Relaxed structures: In2Ga4PAs5

In In2Ga4PAs5, a fraction x of the In atoms was replaced by Al. Every composition used one cell of 12 atoms with 2 of these sites, and the atoms and the lattice relaxed.

In2Ga4PAs5 (Pmm2), relaxed in r2SCAN (our DFT code):
{"group": "Pmm2", "cell": {"a": 4.082, "b": 12.244, "c": 5.783}, "sites": [["As", "1c", 0.5, 0, 0.7236], ["As", "2g", 0, 0.1774, 0.2628], ["As", "2h", 0.5, 0.3284, 0.7628], ["Ga", "2g", 0, 0.3367, 0.0032], ["Ga", "2h", 0.5, 0.1703, 0.5027], ["In", "1a", 0, 0, 0.0033], ["In", "1d", 0.5, 0.5, 0.4873], ["P", "1b", 0, 0.5, 0.2229]]}

In2Ga4PAs5 (Pmm2), relaxed in AM05 (VASP):
{"group": "Pmm2", "cell": {"a": 4.082, "b": 12.24, "c": 5.775}, "sites": [["As", "1c", 0.5, 0, 0.7243], ["As", "2g", 0, 0.1773, 0.2624], ["As", "2h", 0.5, 0.3288, 0.7626], ["Ga", "2g", 0, 0.3372, 0.0033], ["Ga", "2h", 0.5, 0.1703, 0.5027], ["In", "1a", 0, 0, 0.0034], ["In", "1d", 0.5, 0.5, 0.4866], ["P", "1b", 0, 0.5, 0.2238]]}

AlInGa4PAs5 (Pmm2), relaxed in PBEsol (our DFT code):
{"group": "Pmm2", "cell": {"a": 4.032, "b": 12.084, "c": 5.691}, "sites": [["Al", "1a", 0, 0, 0.0038], ["As", "1c", 0.5, 0, 0.7555], ["As", "2g", 0, 0.167, 0.2552], ["As", "2h", 0.5, 0.3261, 0.7576], ["Ga", "2g", 0, 0.333, 0.0021], ["Ga", "2h", 0.5, 0.1639, 0.5033], ["In", "1d", 0.5, 0.5, 0.4855], ["P", "1b", 0, 0.5, 0.2187]]}

AlInGa4PAs5 (Pmm2), relaxed in r2SCAN (our DFT code):
{"group": "Pmm2", "cell": {"a": 4.037, "b": 12.102, "c": 5.706}, "sites": [["Al", "1a", 0, 0, 0.0036], ["As", "1c", 0.5, 0, 0.756], ["As", "2g", 0, 0.1666, 0.2552], ["As", "2h", 0.5, 0.3259, 0.7576], ["Ga", "2g", 0, 0.3326, 0.002], ["Ga", "2h", 0.5, 0.1638, 0.5035], ["In", "1d", 0.5, 0.5, 0.4858], ["P", "1b", 0, 0.5, 0.2179]]}

AlInGa4PAs5 (Pmm2), relaxed in AM05 (VASP):
{"group": "Pmm2", "cell": {"a": 4.038, "b": 12.103, "c": 5.702}, "sites": [["Al", "1a", 0, 0, 0.0038], ["As", "1c", 0.5, 0, 0.7553], ["As", "2g", 0, 0.1671, 0.2552], ["As", "2h", 0.5, 0.3263, 0.7576], ["Ga", "2g", 0, 0.3331, 0.0022], ["Ga", "2h", 0.5, 0.164, 0.5035], ["In", "1d", 0.5, 0.5, 0.485], ["P", "1b", 0, 0.5, 0.2188]]}

Al2Ga4PAs5 (Pmm2), relaxed in PBEsol (our DFT code):
{"group": "Pmm2", "cell": {"a": 3.985, "b": 11.956, "c": 5.615}, "sites": [["Al", "1a", 0, 0, 0.0022], ["Al", "1d", 0.5, 0.5, 0.4855], ["As", "1c", 0.5, 0, 0.7505], ["As", "2g", 0, 0.1693, 0.2503], ["As", "2h", 0.5, 0.3365, 0.7498], ["Ga", "2g", 0, 0.3387, 0.0032], ["Ga", "2h", 0.5, 0.1682, 0.5029], ["P", "1b", 0, 0.5, 0.2494]]}

Al2Ga4PAs5 (Pmm2), relaxed in r2SCAN (our DFT code):
{"group": "Pmm2", "cell": {"a": 3.988, "b": 11.967, "c": 5.626}, "sites": [["Al", "1a", 0, 0, 0.0018], ["Al", "1d", 0.5, 0.5, 0.4861], ["As", "1c", 0.5, 0, 0.7511], ["As", "2g", 0, 0.169, 0.2501], ["As", "2h", 0.5, 0.3365, 0.7496], ["Ga", "2g", 0, 0.3385, 0.0033], ["Ga", "2h", 0.5, 0.1681, 0.5028], ["P", "1b", 0, 0.5, 0.2497]]}

Al2Ga4PAs5 (Pmm2), relaxed in AM05 (VASP):
{"group": "Pmm2", "cell": {"a": 3.991, "b": 11.975, "c": 5.624}, "sites": [["Al", "1a", 0, 0, 0.0023], ["Al", "1d", 0.5, 0.5, 0.4854], ["As", "1c", 0.5, 0, 0.7504], ["As", "2g", 0, 0.1694, 0.2504], ["As", "2h", 0.5, 0.3365, 0.7499], ["Ga", "2g", 0, 0.3389, 0.0033], ["Ga", "2h", 0.5, 0.1682, 0.5029], ["P", "1b", 0, 0.5, 0.2492]]}
